Relaxed structures: NaLiSb2F12

Biaxial strain was applied to NaLiSb2F12 in the (10-10) plane. Positive strain is tensile. Indices refer to the conventional cell of the ordered crystal (R-3m). On the cubic axes of the simpler crystal in which Li and Na aren't told apart, (10-10) is of the type {211}. The atoms and the rest of the lattice relaxed, so that the only stress is the imposed one.

NaLiSb2F12 (R-3m), -0.8% biaxial strain in the (10-10) plane, relaxed in PBE (VASP):
{"group": "C2/m", "cell": {"a": 10.055, "b": 5.706, "c": 10.134, "beta": 109.06}, "sites": [["F", "4i", 0.1274, 0.5, 0.3501], ["F", "4i", 0.1385, 0, 0.882], ["F", "8j", 0.1264, 0.2614, 0.1189], ["F", "8j", 0.1408, 0.2358, 0.6509], ["Li", "2a", 0, 0, 0], ["Na", "2d", 0, 0.5, 0.5], ["Sb", "4i", 0.2431, 0.5, 0.2329]]}

NaLiSb2F12 (R-3m), +0.8% biaxial strain in the (10-10) plane, relaxed in PBE (VASP):
{"group": "C2/m", "cell": {"a": 9.88, "b": 5.798, "c": 10.288, "beta": 108.92}, "sites": [["F", "4i", 0.1268, 0.5, 0.3477], ["F", "4i", 0.1339, 0, 0.8806], ["F", "8j", 0.1277, 0.2645, 0.1198], ["F", "8j", 0.1374, 0.2324, 0.6526], ["Li", "2a", 0, 0, 0], ["Na", "2d", 0, 0.5, 0.5], ["Sb", "4i", 0.2451, 0.5, 0.2325]]}

NaLiSb2F12 (R-3m), +1.6% biaxial strain in the (10-10) plane, relaxed in PBE (VASP) (doubtful):
{"group": "C2/m", "cell": {"a": 9.797, "b": 5.844, "c": 10.364, "beta": 108.82}, "sites": [["F", "4i", 0.1263, 0.5, 0.346], ["F", "4i", 0.1301, 0, 0.8789], ["F", "8j", 0.1293, 0.2662, 0.1198], ["F", "8j", 0.1357, 0.2308, 0.653], ["Li", "2a", 0, 0, 0], ["Na", "2d", 0, 0.5, 0.5], ["Sb", "4i", 0.2466, 0.5, 0.2325]]}

NaLiSb2F12 (R-3m), +1.6% biaxial strain in the (10-10) plane, other dimensions held, relaxed in PBE (VASP):
{"group": "C2/m", "cell": {"a": 9.963, "b": 5.844, "c": 10.357, "beta": 108.7}, "sites": [["F", "4i", 0.1277, 0.5, 0.3469], ["F", "4i", 0.1334, 0, 0.8797], ["F", "8j", 0.1295, 0.2663, 0.1203], ["F", "8j", 0.1381, 0.2309, 0.6533], ["Li", "2a", 0, 0, 0], ["Na", "2d", 0, 0.5, 0.5], ["Sb", "4i", 0.2457, 0.5, 0.2325]]}
